Relaxed structures: ZnS

The amount of Al in ZnS was varied, by putting it in place of one Zn atom (site 2 of 2) in cells of 32 and 8 atoms. In each cell the atoms and the lattice relaxed.

Al substituting for Zn (site 2 of 2) in ZnS (P63mc), 6.25% Al, relaxed in PBE (Quantum ESPRESSO):
{"group": "P3m1", "cell": {"a": 7.741, "c": 12.602}, "sites": [["Al", "1a", 0, 0, 0.4984], ["S", "1a", 0, 0, 0.1869], ["S", "1a", 0, 0, 0.6818], ["S", "1b", "1/3", "2/3", 0.9389], ["S", "1c", "2/3", "1/3", 0.4374], ["S", "3d", 0.0001, 0.5, 0.1883], ["S", "3d", 0.001, 0.5005, 0.6882], ["S", "3d", 0.1635, 0.3271, 0.4395], ["S", "3d", 0.3328, 0.1664, 0.9373], ["Zn", "1a", 0, 0, 0.9989], ["Zn", "1b", "1/3", "2/3", 0.7519], ["Zn", "1c", "2/3", "1/3", 0.2487], ["Zn", "3d", 0.1662, 0.3323, 0.2468], ["Zn", "3d", 0.3371, 0.1685, 0.75], ["Zn", "3d", 0.5001, 0.0003, 0.9998], ["Zn", "3d", 0.5024, 0.0049, 0.5024]]}

Al substituting for Zn (site 2 of 2) in ZnS (P63mc), 25% Al, relaxed in PBE (Quantum ESPRESSO):
8
Lattice="3.9466 0 0 -1.9733 3.4179 0 0 0 12.2156" pbc="T T T"
S 0 0 2.363
Zn 0 2.279 3.018
S 0 2.279 5.463
Al 0 0 6.046
S 0 0 8.366
Zn 1.973 1.139 9.108
S 1.973 1.139 11.466
Zn 0 0 12.195
